Relaxed structures: CsAlCl4

Films of CsAlCl4 with (100) faces were cut to different thicknesses. Each has the bulk's composition, and bare surfaces. The in-plane lattice was held at the bulk's, and all atoms relaxed.

CsAlCl4 (Pnma), relaxed in HSE06:
{"group": "Pnma", "cell": {"a": 11.919, "b": 7.244, "c": 9.624}, "sites": [["Al", "4c", 0.0701, 0.25, 0.6947], ["Cl", "4c", 0.09, 0.75, 0.4045], ["Cl", "4c", 0.206, 0.25, 0.5491], ["Cl", "8d", 0.0851, 0.0102, 0.8256], ["Cs", "4c", 0.1807, 0.25, 0.1631]]}

CsAlCl4 (Pnma), relaxed in PBEsol:
{"group": "Pnma", "cell": {"a": 11.639, "b": 7.042, "c": 9.388}, "sites": [["Al", "4c", 0.0701, 0.25, 0.6954], ["Cl", "4c", 0.0948, 0.75, 0.4053], ["Cl", "4c", 0.2097, 0.25, 0.5464], ["Cl", "8d", 0.0859, 0.0035, 0.8301], ["Cs", "4c", 0.1809, 0.25, 0.1626]]}

CsAlCl4 (Pnma), relaxed in r2SCAN:
{"group": "Pnma", "cell": {"a": 11.746, "b": 7.091, "c": 9.455}, "sites": [["Al", "4c", 0.0703, 0.25, 0.6957], ["Cl", "4c", 0.0922, 0.75, 0.4062], ["Cl", "4c", 0.2092, 0.25, 0.5487], ["Cl", "8d", 0.0854, 0.0055, 0.8292], ["Cs", "4c", 0.1807, 0.25, 0.1633]]}

CsAlCl4 (Pnma), relaxed in r2SCAN+rVV10:
{"group": "Pnma", "cell": {"a": 11.571, "b": 6.964, "c": 9.269}, "sites": [["Al", "4c", 0.0711, 0.25, 0.6956], ["Cl", "4c", 0.0918, 0.75, 0.4131], ["Cl", "4c", 0.2153, 0.25, 0.5508], ["Cl", "8d", 0.0845, 0.0022, 0.8323], ["Cs", "4c", 0.1803, 0.25, 0.1664]]}

The (100) surface of CsAlCl4 (Pnma), 5.8 Å film, relaxed in HSE06:
12
Lattice="7.2584 0 0 0 9.625 0 0 0 17.8889" pbc="T T F"
Cl 1.815 9.002 6.354
Cl 0.086 6.027 7.219
Cl 3.543 6.027 7.219
Al 1.815 7.253 7.576
Cs 1.815 2.728 7.768
Cl 5.444 1.783 8.235
Cl 1.815 7.842 9.654
Cs 5.444 6.897 10.121
Al 5.444 2.372 10.313
Cl 3.715 3.598 10.67
Cl 7.173 3.598 10.67
Cl 5.444 0.623 11.535

The (100) surface of CsAlCl4 (Pnma), 5.8 Å film, relaxed in PBEsol:
12
Lattice="7.0417 0 0 0 9.3873 0 0 0 17.8889" pbc="T T F"
Cl 1.76 8.795 6.34
Cl 0.033 5.818 7.236
Cl 3.488 5.818 7.236
Al 1.76 7.056 7.58
Cs 1.76 2.658 7.797
Cl 5.281 1.72 8.234
Cl 1.76 7.668 9.655
Cs 5.281 6.729 10.091
Al 5.281 2.332 10.309
Cl 3.554 3.57 10.653
Cl 7.009 3.57 10.653
Cl 5.281 0.592 11.549

The (100) surface of CsAlCl4 (Pnma), 5.8 Å film, relaxed in r2SCAN:
12
Lattice="7.0961 0 0 0 9.4465 0 0 0 17.8889" pbc="T T F"
Cl 1.774 8.765 6.168
Cl 0.048 5.856 7.256
Cl 3.5 5.856 7.256
Al 1.774 7.11 7.515
Cs 1.774 2.568 7.766
Cl 5.322 1.564 8.351
Cl 1.774 7.883 9.538
Cs 5.322 6.878 10.122
Al 5.322 2.337 10.374
Cl 3.596 3.59 10.633
Cl 7.048 3.59 10.633
Cl 5.322 0.682 11.721

The (100) surface of CsAlCl4 (Pnma), 5.8 Å film, relaxed in r2SCAN+rVV10:
12
Lattice="6.9634 0 0 0 9.2814 0 0 0 17.8889" pbc="T T F"
Cl 1.741 8.585 6.053
Cl 0.022 5.731 7.292
Cl 3.459 5.731 7.292
Al 1.741 7.003 7.481
Cs 1.741 2.445 7.77
Cl 5.223 1.378 8.433
Cl 1.741 7.904 9.455
Cs 5.223 6.837 10.119
Al 5.223 2.279 10.408
Cl 3.504 3.55 10.597
Cl 6.941 3.55 10.597
Cl 5.223 0.696 11.836

The (100) surface of CsAlCl4 (Pnma), 11.6 Å film, relaxed in HSE06:
24
Lattice="7.2584 0 0 0 9.625 0 0 0 23.7091" pbc="T T F"
Cl 1.815 9.087 6.262
Cs 1.815 2.92 7.207
Cl 0.084 6.163 7.24
Cl 3.545 6.163 7.24
Cl 5.444 1.868 7.616
Al 1.815 7.4 7.575
Cl 1.815 8.046 9.624
Al 5.444 2.236 9.726
Cl 3.694 3.385 10.226
Cl 7.194 3.385 10.226
Cs 5.444 6.647 10.377
Cl 5.444 0.452 10.883
Cl 1.815 5.264 12.826
Cs 1.815 1.834 13.332
Cl 0.065 8.198 13.483
Cl 3.564 8.198 13.483
Al 1.815 7.048 13.983
Cl 5.444 3.234 14.085
Al 5.444 2.587 16.134
Cl 1.815 6.68 16.093
Cl 3.714 1.35 16.469
Cl 7.174 1.35 16.469
Cs 5.444 7.732 16.502
Cl 5.444 4.274 17.448

The (100) surface of CsAlCl4 (Pnma), 11.6 Å film, relaxed in PBEsol:
24
Lattice="7.0417 0 0 0 9.3873 0 0 0 23.7091" pbc="T T F"
Cl 1.76 8.893 6.396
Cs 1.76 2.866 7.303
Cl 0.028 5.967 7.368
Cl 3.492 5.967 7.368
Cl 5.281 1.805 7.664
Al 1.76 7.204 7.712
Al 5.281 2.194 9.774
Cl 1.76 7.84 9.769
Cl 3.53 3.349 10.268
Cl 7.033 3.349 10.268
Cs 5.281 6.463 10.464
Cl 5.281 0.429 10.965
Cl 1.76 5.123 12.744
Cs 1.76 1.769 13.246
Cl 0.009 8.043 13.441
Cl 3.512 8.043 13.441
Cl 5.281 3.146 13.94
Al 1.76 6.887 13.935
Al 5.281 2.51 15.997
Cl 1.76 6.498 16.045
Cl 3.549 1.273 16.341
Cl 7.013 1.273 16.341
Cs 5.281 7.56 16.406
Cl 5.281 4.199 17.313

The (100) surface of CsAlCl4 (Pnma), 11.6 Å film, relaxed in r2SCAN:
24
Lattice="7.0961 0 0 0 9.4465 0 0 0 23.7091" pbc="T T F"
Cl 1.774 8.946 6.375
Cs 1.774 2.916 7.198
Cl 0.046 6.1 7.53
Cl 3.502 6.1 7.53
Cl 5.322 1.594 7.685
Al 1.774 7.355 7.806
Al 5.322 2.106 9.763
Cl 1.774 8.134 9.812
Cl 3.575 3.289 10.19
Cl 7.07 3.289 10.19
Cs 5.322 6.418 10.69
Cl 5.322 0.431 11.074
Cl 1.774 5.154 12.635
Cs 1.774 1.695 13.019
Cl 0.026 8.013 13.519
Cl 3.522 8.013 13.519
Cl 5.322 3.411 13.897
Al 1.774 6.829 13.947
Al 5.322 2.632 15.903
Cl 1.774 6.318 16.024
Cl 3.594 1.376 16.18
Cl 7.05 1.376 16.18
Cs 5.322 7.639 16.511
Cl 5.322 4.222 17.334

The (100) surface of CsAlCl4 (Pnma), 11.6 Å film, relaxed in r2SCAN+rVV10:
24
Lattice="6.9634 0 0 0 9.2814 0 0 0 23.7091" pbc="T T F"
Cl 1.741 8.857 6.476
Cs 1.741 2.955 7.179
Cl 5.223 1.331 7.72
Cl 0.018 6.075 7.757
Cl 3.464 6.075 7.757
Al 1.741 7.344 7.989
Al 5.223 1.949 9.763
Cl 1.741 8.212 9.96
Cl 3.486 3.167 10.13
Cl 6.959 3.167 10.13
Cs 5.223 6.182 10.899
Cl 5.223 0.373 11.194
Cl 1.741 5.014 12.516
Cs 1.741 1.541 12.811
Cl 0.005 7.808 13.579
Cl 3.477 7.808 13.579
Cl 5.223 3.571 13.749
Al 1.741 6.59 13.946
Al 5.223 2.703 15.72
Cl 3.5 1.435 15.952
Cl 6.945 1.435 15.952
Cl 1.741 5.972 15.989
Cs 5.223 7.596 16.53
Cl 5.223 4.217 17.233

The (100) surface of CsAlCl4 (Pnma), 17.5 Å film, relaxed in HSE06:
36
Lattice="7.2584 0 0 0 9.625 0 0 0 29.5294" pbc="T T F"
Cl 1.815 9.053 6.296
Cs 1.815 2.933 7.041
Cl 0.088 6.182 7.422
Cl 3.541 6.182 7.422
Cl 5.444 1.539 7.494
Al 1.815 7.439 7.702
Al 5.444 2.009 9.577
Cl 1.815 8.198 9.713
Cl 3.696 3.193 10.014
Cl 7.191 3.193 10.014
Cs 5.444 6.407 10.671
Cl 5.444 0.316 10.872
Cl 1.815 5.175 12.512
Cs 1.815 1.528 12.735
Cl 5.444 3.564 13.57
Cl 0.073 7.989 13.616
Cl 3.557 7.989 13.616
Al 1.815 6.758 13.944
Al 5.444 2.867 15.586
Cl 3.702 1.636 15.913
Cl 7.186 1.636 15.913
Cl 1.815 6.061 15.96
Cs 5.444 8.097 16.794
Cl 5.444 4.45 17.018
Cl 1.815 9.309 18.657
Cs 1.815 3.219 18.859
Cl 0.067 6.432 19.515
Cl 3.562 6.432 19.515
Cl 5.444 1.427 19.816
Al 1.815 7.616 19.953
Al 5.444 2.186 21.827
Cl 1.815 8.086 22.035
Cl 3.717 3.443 22.108
Cl 7.171 3.443 22.108
Cs 5.444 6.692 22.488
Cl 5.444 0.572 23.233

The (100) surface of CsAlCl4 (Pnma), 17.5 Å film, relaxed in PBEsol:
36
Lattice="7.0417 0 0 0 9.3873 0 0 0 29.5294" pbc="T T F"
Cl 1.76 8.909 6.625
Cs 1.76 2.939 7.198
Cl 5.281 1.533 7.581
Cl 0.031 6.017 7.672
Cl 3.49 6.017 7.672
Al 1.76 7.263 7.996
Al 5.281 1.963 9.676
Cl 1.76 7.951 10.037
Cl 3.533 3.143 10.133
Cl 7.03 3.143 10.133
Cs 5.281 6.189 10.888
Cl 5.281 0.258 10.962
Cl 1.76 4.967 12.638
Cs 1.76 1.407 12.711
Cl 5.281 3.423 13.454
Cl 0.016 7.811 13.67
Cl 3.505 7.811 13.67
Al 1.76 6.588 14.03
Al 5.281 2.8 15.499
Cl 3.537 1.576 15.859
Cl 7.026 1.576 15.859
Cl 1.76 5.965 16.076
Cs 5.281 7.98 16.818
Cl 5.281 4.42 16.892
Cs 1.76 3.198 18.641
Cl 1.76 9.129 18.568
Cl 0.012 6.244 19.397
Cl 3.509 6.244 19.397
Cl 5.281 1.436 19.492
Al 1.76 7.424 19.853
Al 5.281 2.125 21.534
Cl 3.552 3.371 21.857
Cl 7.011 3.371 21.857
Cl 1.76 7.854 21.948
Cs 5.281 6.448 22.331
Cl 5.281 0.478 22.905

The (100) surface of CsAlCl4 (Pnma), 17.5 Å film, relaxed in r2SCAN:
36
Lattice="7.0961 0 0 0 9.4465 0 0 0 29.5294" pbc="T T F"
Cl 1.774 8.975 6.529
Cs 1.774 2.983 7.094
Cl 5.322 1.433 7.588
Cl 0.044 6.123 7.652
Cl 3.504 6.123 7.652
Al 1.774 7.371 7.945
Al 5.322 1.963 9.657
Cl 1.774 8.122 9.962
Cl 3.577 3.159 10.065
Cl 7.068 3.159 10.065
Cs 5.322 6.247 10.896
Cl 5.322 0.314 11.014
Cl 1.774 5.033 12.566
Cs 1.774 1.412 12.658
Cl 5.322 3.559 13.495
Cl 0.031 7.83 13.703
Cl 3.517 7.83 13.703
Al 1.774 6.597 14.02
Al 5.322 2.849 15.51
Cl 3.58 1.617 15.826
Cl 7.065 1.617 15.826
Cl 1.774 5.887 16.035
Cs 5.322 8.034 16.872
Cl 5.322 4.413 16.963
Cl 1.774 9.132 18.515
Cs 1.774 3.199 18.633
Cl 0.029 6.287 19.465
Cl 3.519 6.287 19.465
Cl 5.322 1.324 19.567
Al 1.774 7.484 19.872
Al 5.322 2.076 21.585
Cl 3.592 3.323 21.877
Cl 7.052 3.323 21.877
Cl 1.774 8.013 21.941
Cs 5.322 6.463 22.435
Cl 5.322 0.471 23

The (100) surface of CsAlCl4 (Pnma), 17.5 Å film, relaxed in r2SCAN+rVV10:
36
Lattice="6.9634 0 0 0 9.2814 0 0 0 29.5294" pbc="T T F"
Cl 1.741 8.754 6.343
Cs 1.741 2.833 7.204
Cl 0.024 6.046 7.794
Cl 3.458 6.046 7.794
Cl 5.223 0.986 7.917
Al 1.741 7.331 7.942
Cl 1.741 8.343 9.848
Al 5.223 1.843 9.868
Cl 3.501 3.107 10.108
Cl 6.944 3.107 10.108
Cs 5.223 6.221 10.943
Cl 5.223 0.422 11.465
Cl 1.741 5.048 12.343
Cs 1.741 1.426 12.694
Cl 5.223 3.821 13.638
Cl 0.014 7.685 13.787
Cl 3.467 7.685 13.787
Al 1.741 6.416 13.982
Al 5.223 2.865 15.547
Cl 3.496 1.596 15.742
Cl 6.949 1.596 15.742
Cl 1.741 5.46 15.891
Cs 5.223 7.855 16.836
Cl 5.223 4.233 17.187
Cl 1.741 8.86 18.064
Cs 1.741 3.061 18.587
Cl 0.019 6.174 19.422
Cl 3.463 6.174 19.422
Cl 5.223 0.939 19.681
Al 1.741 7.439 19.662
Al 5.223 1.95 21.587
Cl 1.741 8.295 21.613
Cl 3.505 3.235 21.735
Cl 6.94 3.235 21.735
Cs 5.223 6.448 22.325
Cl 5.223 0.527 23.186
